Relaxed structures: InSnSb

In InSnSb, a fraction x of the Sb atoms was replaced by Bi. Every composition used one cell of 12 atoms with 4 of these sites, and the atoms and the lattice relaxed.

InSnSb (P3m1), relaxed in PBEsol (GPAW):
{"group": "P3m1", "cell": {"a": 4.246, "c": 5.401}, "sites": [["In", "1a", 0, 0, 0.9984], ["Sb", "1c", "2/3", "1/3", 0.3328], ["Sn", "1b", "1/3", "2/3", 0.642]]}

In4Sn4BiSb3 (P3m1), relaxed in PBEsol (GPAW):
{"group": "P3m1", "cell": {"a": 8.557, "c": 5.39}, "sites": [["Bi", "1a", 0, 0, 0.6674], ["In", "1c", "2/3", "1/3", 0.9994], ["In", "3d", 0.171, 0.342, 0.0074], ["Sb", "3d", 0.5013, 0.0026, 0.6664], ["Sn", "1b", "1/3", "2/3", 0.3664], ["Sn", "3d", 0.339, 0.1695, 0.3508]]}

In2Sn2BiSb (Pm), relaxed in r2SCAN (VASP):
{"group": "Pm", "cell": {"a": 5.476, "b": 4.357, "c": 7.582, "beta": 90.06}, "sites": [["Bi", "1b", 0.3388, 0.5, 0.8309], ["In", "1a", 0.987, 0, 0.0092], ["In", "1b", 0.9945, 0.5, 0.4915], ["Sb", "1a", 0.3385, 0, 0.3365], ["Sn", "1a", 0.6517, 0, 0.6598], ["Sn", "1b", 0.636, 0.5, 0.172]]}

In2Sn2BiSb (Pm), relaxed in PBEsol (GPAW):
{"group": "Pm", "cell": {"a": 5.361, "b": 4.306, "c": 7.496, "beta": 90.16}, "sites": [["Bi", "1b", 0.333, 0.5, 0.8302], ["In", "1a", 0.9862, 0, 0.0096], ["In", "1b", 0.994, 0.5, 0.4905], ["Sb", "1a", 0.3343, 0, 0.3372], ["Sn", "1a", 0.659, 0, 0.6609], ["Sn", "1b", 0.64, 0.5, 0.1716]]}

In4Sn4Bi3Sb (P3m1), relaxed in PBEsol (GPAW):
{"group": "P3m1", "cell": {"a": 8.784, "c": 5.231}, "sites": [["Bi", "3d", 0.5066, 0.0132, 0.3275], ["In", "1b", "1/3", "2/3", 0.9969], ["In", "3d", 0.3118, 0.1559, 0.9812], ["Sb", "1a", 0, 0, 0.347], ["Sn", "1c", "2/3", "1/3", 0.6905], ["Sn", "3d", 0.1695, 0.3391, 0.6443]]}

InSnBi (P3m1), relaxed in r2SCAN (VASP):
{"group": "P3m1", "cell": {"a": 4.435, "c": 5.435}, "sites": [["Bi", "1c", "2/3", "1/3", 0.3403], ["In", "1a", 0, 0, 0.9801], ["Sn", "1b", "1/3", "2/3", 0.653]]}

InSnBi (P3m1), relaxed in PBEsol (GPAW):
{"group": "P3m1", "cell": {"a": 4.42, "c": 5.226}, "sites": [["Bi", "1b", "1/3", "2/3", 0.3327], ["In", "1a", 0, 0, 0.98], ["Sn", "1c", "2/3", "1/3", 0.6606]]}
